Relaxed structures: CuGeO3

Sheets with different numbers of (001) layers were taken from layered CuGeO3, stacked as in the bulk. Indices refer to the conventional cell of the ordered crystal (Pmma). Each sheet stands free in vacuum, and its atoms and in-plane lattice relaxed.

CuGeO3 (Pmma), spin-polarized, not the ground state, relaxed in LDA (CP2K) (doubtful):
{"group": "Pmma", "cell": {"a": 8.139, "b": 2.953, "c": 4.749}, "sites": [["Cu", "2b", 0, 0.5, 0], ["Ge", "2e", 0.25, 0, 0.5658], ["O", "2f", 0.25, 0.5, 0.3619], ["O", "4i", 0.0765, 0, 0.7799]]}
